Relaxed structures: SiS2

In SiS2, one S atom in 24 (site 3 of 6) was replaced by C or Ge. All runs used one cell of 36 atoms, in which the atoms and the lattice relaxed.

SiS2 (P21/c), relaxed in HSE06:
{"group": "P2_1/c", "cell": {"a": 7.441, "b": 7.55, "c": 15.235, "beta": 101.27}, "sites": [["S", "4e", 0.0875, 0.6089, 0.902], ["S", "4e", 0.0934, 0.1274, 0.9213], ["S", "4e", 0.2199, 0.6241, 0.2272], ["S", "4e", 0.2524, 0.1449, 0.2486], ["S", "4e", 0.4002, 0.1396, 0.5838], ["S", "4e", 0.4127, 0.619, 0.5689], ["Si", "4e", 0.0609, 0.1427, 0.3371], ["Si", "4e", 0.1923, 0.1287, 0.6637], ["Si", "4e", 0.3648, 0.1291, 0.0009]]}

SiS2 (P21/c), relaxed in r2SCAN+D3(BJ):
{"group": "P2_1/c", "cell": {"a": 7.307, "b": 7.469, "c": 14.823, "beta": 102.47}, "sites": [["S", "4e", 0.0848, 0.1275, 0.9209], ["S", "4e", 0.085, 0.613, 0.9051], ["S", "4e", 0.2286, 0.6218, 0.2347], ["S", "4e", 0.2598, 0.137, 0.2504], ["S", "4e", 0.411, 0.1337, 0.5843], ["S", "4e", 0.416, 0.617, 0.5741], ["Si", "4e", 0.0577, 0.1388, 0.3358], ["Si", "4e", 0.2015, 0.1299, 0.6655], ["Si", "4e", 0.3656, 0.1303, 0.0008]]}

C substituting for S (site 3 of 6) in SiS2 (P21/c), 1 in 24, spin-polarized, relaxed in HSE06:
36
Lattice="7.4505 -0.0133 0.044 -0.0136 7.5289 0.0007 -3.0203 0.0072 14.9039" pbc="T T T"
Si 2.716 0.975 0.049
Si 4.716 6.549 0.033
S 2.847 6.629 1.071
S 6.492 6.585 1.228
S 2.755 2.726 1.279
S 6.515 2.927 1.501
Si 0.967 2.789 2.466
Si 6.476 4.85 2.479
C 0.672 4.469 3.148
S 1.161 1.069 3.716
S 4.781 4.85 3.791
S 5.012 0.937 4.1
Si -0.539 1.07 5.014
Si 4.995 6.559 5.052
S -0.562 6.697 5.981
S -0.54 2.83 6.242
S 3.211 6.495 6.246
S 3.089 2.874 6.452
Si 1.215 2.802 7.473
Si 3.227 4.744 7.474
S 1.356 4.668 8.5
S 1.211 1.056 8.71
S 5.002 4.72 8.673
S 4.997 0.824 8.959
Si -0.572 0.986 9.905
Si 4.986 6.453 9.931
S -0.571 6.607 10.857
S -0.38 2.693 11.178
S 3.293 6.438 11.245
S 3.484 2.822 11.571
Si -2.072 2.704 12.495
Si 3.487 4.732 12.519
S -2.079 4.605 13.463
S 1.695 4.806 13.703
S -2.082 0.971 13.757
S 1.556 0.892 13.91

C substituting for S (site 3 of 6) in SiS2 (P21/c), 1 in 24, spin-polarized, relaxed in PBEsol:
36
Lattice="7.3597 -0.0111 -0.0188 -0.0112 7.5178 0.0052 -3.1074 0.0149 14.2429" pbc="T T T"
Si 2.7 0.984 0.038
Si 4.67 6.534 0.016
S 2.832 6.649 1.123
S 6.496 6.573 1.135
S 2.797 2.775 1.213
S 6.455 2.904 1.333
Si 0.997 2.774 2.393
Si 6.4 4.813 2.362
C 0.65 4.406 3.153
S 1.168 0.982 3.552
S 4.611 4.805 3.552
S 4.873 0.929 3.742
Si -0.6 1.039 4.762
Si 4.82 6.561 4.758
S -0.647 6.668 5.774
S -0.649 2.85 5.923
S 3.021 6.552 5.936
S 2.982 2.916 6.003
Si 1.146 2.8 7.1
Si 3.114 4.754 7.097
S 1.282 4.63 8.204
S 4.944 4.721 8.214
S 1.196 1.008 8.276
S 4.879 0.86 8.438
Si 4.867 6.481 9.438
Si -0.596 0.995 9.465
S -0.616 6.623 10.474
S -0.41 2.745 10.687
S 3.112 6.488 10.676
S 3.315 2.846 10.897
Si -2.165 2.733 11.929
Si 3.297 4.736 11.9
S -2.177 4.629 12.925
S 1.492 4.763 13.071
S 1.422 0.875 13.169
S -2.234 0.974 13.156

C substituting for S (site 3 of 6) in SiS2 (P21/c), 1 in 24, spin-polarized, relaxed in r2SCAN:
36
Lattice="7.3938 -0.0131 -0.0003 -0.0133 7.5035 0.0014 -3.0849 0.0083 14.7082" pbc="T T T"
Si 2.7 0.977 0.039
Si 4.681 6.523 0.009
S 2.828 6.613 1.082
S 6.473 6.558 1.178
S 2.768 2.735 1.26
S 6.475 2.903 1.422
Si 6.428 4.816 2.424
Si 0.98 2.775 2.45
C 0.668 4.437 3.166
S 1.15 1.026 3.67
S 4.694 4.805 3.69
S 4.923 0.924 3.953
Si -0.579 1.047 4.933
Si 4.889 6.532 4.933
S -0.613 6.656 5.92
S -0.603 2.821 6.144
S 3.103 6.49 6.125
S 3.02 2.873 6.299
Si 3.153 4.732 7.344
Si 1.166 2.789 7.356
S 1.3 4.645 8.407
S 4.946 4.708 8.518
S 1.191 1.035 8.585
S 4.923 0.838 8.772
Si -0.593 0.989 9.78
Si 4.904 6.45 9.766
S -0.607 6.598 10.761
S -0.421 2.715 11.034
S 3.183 6.449 11.048
S 3.367 2.826 11.328
Si -2.141 2.713 12.321
Si 3.357 4.724 12.304
S -2.156 4.606 13.308
S 1.564 4.777 13.487
S -2.177 0.972 13.571
S 1.459 0.886 13.67

C substituting for S (site 3 of 6) in SiS2 (P21/c), 1 in 24, spin-polarized, relaxed in r2SCAN+D3(BJ):
36
Lattice="7.3087 -0.012 -0.0375 -0.0122 7.4553 0.0016 -3.123 0.0082 14.4261" pbc="T T T"
Si 2.675 0.978 0.027
Si 4.631 6.477 -0.008
S 6.434 6.515 1.135
S 2.796 6.579 1.087
S 2.772 2.742 1.229
S 6.413 2.874 1.346
Si 0.994 2.752 2.422
Si 6.354 4.771 2.368
C 0.667 4.395 3.17
S 1.146 0.982 3.605
S 4.586 4.746 3.578
S 4.821 0.91 3.789
Si -0.609 1.024 4.823
Si 4.769 6.487 4.794
S -0.653 6.597 5.824
S -0.66 2.807 6.009
S 2.986 6.472 5.979
S 2.946 2.868 6.106
Si 1.117 2.766 7.195
Si 3.074 4.708 7.177
S 1.246 4.601 8.273
S 4.878 4.679 8.319
S 1.173 1.003 8.4
S 4.834 0.85 8.541
Si 4.808 6.425 9.549
Si -0.604 0.988 9.594
S -0.632 6.566 10.6
S -0.442 2.728 10.823
S 3.064 6.44 10.793
S 3.252 2.82 11.023
Si 3.228 4.701 12.024
Si -2.184 2.711 12.07
S -2.206 4.592 13.071
S 1.443 4.725 13.207
S -2.249 0.967 13.304
S 1.377 0.874 13.353

Ge substituting for S (site 3 of 6) in SiS2 (P21/c), 1 in 24, relaxed in HSE06:
36
Lattice="7.5855 0.0133 0.049 0.0137 7.5074 0.0859 -3.0673 0.1608 14.7358" pbc="T T T"
Si 2.782 0.918 0.042
Si 4.849 6.481 0.131
S 2.946 6.534 1.125
S 2.8 2.654 1.279
S 6.599 6.553 1.338
S 6.72 2.999 1.643
Si 1.05 2.703 2.552
Si 6.641 4.868 2.717
S 1.113 0.766 3.525
S 4.788 4.943 3.875
S 5.1 1.042 3.982
Ge 1.083 4.614 4.131
Si -0.54 1.051 4.793
Si 5.025 6.674 5.084
S -0.263 3.061 5.737
S -0.713 6.843 6.115
S 3.255 6.692 6.292
S 3.236 3.005 6.419
Si 1.298 2.947 7.291
Si 3.292 4.894 7.43
S 1.074 1.174 8.446
S 1.37 4.772 8.374
S 5.069 4.851 8.616
S 5.023 1.005 8.852
Si -0.658 1.141 9.744
Si 5.077 6.593 9.875
S -0.584 6.721 10.737
S -0.418 2.825 11.021
S 3.388 6.563 11.182
S 3.581 2.946 11.47
Si -2.1 2.801 12.371
Si 3.578 4.841 12.447
S -2.105 4.693 13.353
S -2.08 1.053 13.594
S 1.789 4.894 13.618
S 1.576 0.992 13.737

Ge substituting for S (site 3 of 6) in SiS2 (P21/c), 1 in 24, relaxed in PBEsol:
36
Lattice="7.5066 0.0066 0.0067 0.0066 7.4342 0.0744 -3.1161 0.1451 14.2316" pbc="T T T"
Si 4.768 6.407 0.071
S 2.817 2.702 1.188
S 2.904 6.498 1.151
S 6.561 6.493 1.214
S 6.643 2.923 1.495
Si 1.062 2.699 2.467
Si 6.548 4.792 2.583
S 1.15 0.729 3.399
S 5.007 1.018 3.719
S 4.646 4.839 3.677
Ge 1.042 4.6 4.069
Si -0.559 1.021 4.602
Si 4.905 6.595 4.858
S -0.338 3.051 5.545
S -0.742 6.742 5.934
S 3.178 2.954 6.096
S 3.138 6.662 6.074
Si 1.271 2.881 7.05
Si 3.235 4.826 7.158
S 1.102 1.077 8.169
S 1.347 4.684 8.182
S 5.061 4.764 8.27
S 4.966 1.007 8.471
Si -0.646 1.115 9.446
Si 4.993 6.524 9.505
S -0.617 6.639 10.483
S -0.42 2.841 10.678
S 3.225 6.527 10.717
S 3.448 2.899 10.926
Si -2.179 2.786 11.935
Si 3.402 4.775 11.953
S -2.211 4.674 12.941
S 1.446 0.945 13.119
S -2.225 1.022 13.138
S 1.597 4.766 13.104
Si -0.378 1.069 14.24

Ge substituting for S (site 3 of 6) in SiS2 (P21/c), 1 in 24, relaxed in r2SCAN:
36
Lattice="7.5172 0.0081 0.0164 0.0081 7.4852 0.0777 -3.1023 0.148 14.6102" pbc="T T T"
Si 2.74 0.922 0.016
Si 4.776 6.456 0.079
S 2.891 6.523 1.111
S 2.789 2.667 1.242
S 6.54 6.523 1.265
S 6.636 2.962 1.55
Si 1.034 2.694 2.511
Si 6.557 4.829 2.635
S 1.11 0.757 3.495
S 4.698 4.9 3.793
S 5.019 1.021 3.892
Ge 1.047 4.594 4.092
Si -0.557 1.032 4.753
Si 4.937 6.637 5.002
S -0.304 3.044 5.709
S -0.729 6.802 6.07
S 3.182 6.667 6.23
S 3.204 2.978 6.337
Si 1.281 2.915 7.245
Si 3.252 4.863 7.362
S 1.346 4.735 8.343
S 1.092 1.14 8.403
S 5.047 4.822 8.523
S 4.978 1 8.736
Si -0.647 1.132 9.691
Si 5.015 6.573 9.771
S -0.596 6.702 10.708
S -0.436 2.836 10.951
S 3.283 6.556 11.028
S 3.467 2.934 11.28
Si -2.16 2.802 12.251
Si 3.446 4.819 12.282
S -2.179 4.689 13.249
S 1.65 4.851 13.444
S -2.176 1.05 13.47
S 1.482 0.97 13.55

Ge substituting for S (site 3 of 6) in SiS2 (P21/c), 1 in 24, relaxed in r2SCAN+D3(BJ):
36
Lattice="7.4202 0.0044 -0.0111 0.0041 7.4205 0.0699 -3.1151 0.1354 14.3923" pbc="T T T"
S 2.835 6.477 1.103
S 2.776 2.677 1.2
S 6.47 6.463 1.202
S 6.536 2.908 1.468
Si 1.027 2.674 2.467
Si 6.448 4.767 2.558
S 1.118 0.739 3.448
S 4.58 4.827 3.692
S 4.921 1 3.773
Ge 1.019 4.567 4.043
Si -0.568 1.012 4.676
Si 4.827 6.566 4.892
S -0.35 3.012 5.639
S -0.743 6.722 5.986
S 3.092 6.62 6.136
S 3.154 2.935 6.203
Si 1.252 2.862 7.142
Si 3.196 4.807 7.244
S 1.107 1.087 8.294
S 1.311 4.669 8.254
S 5.001 4.76 8.373
S 4.915 0.993 8.565
Si -0.628 1.114 9.569
Si 4.93 6.513 9.605
S -0.606 6.637 10.606
S -0.436 2.833 10.805
S 3.166 6.516 10.81
S 3.357 2.902 11.025
Si 3.314 4.771 12.048
Si -2.192 2.785 12.053
S -2.227 4.661 13.06
S 1.523 4.773 13.205
S 1.405 0.947 13.287
S -2.244 1.033 13.262
Si -0.42 1.061 14.388
Si 1.582 6.529 14.433
